Re3Fe3Ni2 (Amm2)

Re3Fe3Ni2 was derived from Re3Mn3Pt2 (Amm2; itself made from Mn3Pt by substitution) by replacing Mn by Fe, then replacing Pt by Ni.

Method
The geometry is from PBEsol (VASP, 450 eV cutoff) under symmetry constraints. Values from the machine-learned potential MACE-MPA-0 follow a separate relaxation.

Computing times, on virtual CPUs of a shared server
Method | k-points | One run
PBEsol (VASP) | 9×8×8 | 2.7 min on 8 CPUs
MACE-MPA-0 | n/a | under 1 s on 1 CPU
One run is the wall time to compute the 8-atom cell from scratch, at fixed geometry with those k-points, plus any analysis of its bands, orbitals and charges, which differs between methods.

The density of states is a broadened average over interpolated bands, and can be 20% or more from the value at the Fermi level itself. The spins were started parallel, and another order may lie lower.

Properties
Property | PBEsol | MACE-MPA-0
Formation energy (eV/atom) | 0.014 | 0.043
Spin moment per atom (μB) | 0.44 | n/a
Volume per atom (Å³) | 11.98 | 12.60
Bulk modulus (GPa) | n/a | 225
Density of states at E_F (states/eV per atom) | 0.90 | n/a

It has no band gap in PBEsol, and the states at the Fermi level are mainly Fe d and Re d.

Stability
At 0 K, MACE-MPA-0 finds no imaginary vibration in a supercell of 64 atoms.

Structure
The crystal is orthorhombic (Amm2). Its primitive cell in JSON:
{"lattice_angstrom": [[0.0, 4.1473, 0.0], [4.4354, 0.0, 2.6061], [4.4354, 0.0, -2.6061]], "species": ["Fe", "Fe", "Fe", "Re", "Re", "Re", "Ni", "Ni"], "fractional": [[0.5, 0.8349, 0.8349], [0.0, 0.1558, 0.6736], [0.0, 0.6736, 0.1558], [0.5, 0.8265, 0.3291], [0.5, 0.3291, 0.8265], [0.0, 0.172, 0.172], [0.0, 0.6709, 0.6709], [0.5, 0.3372, 0.3372]]}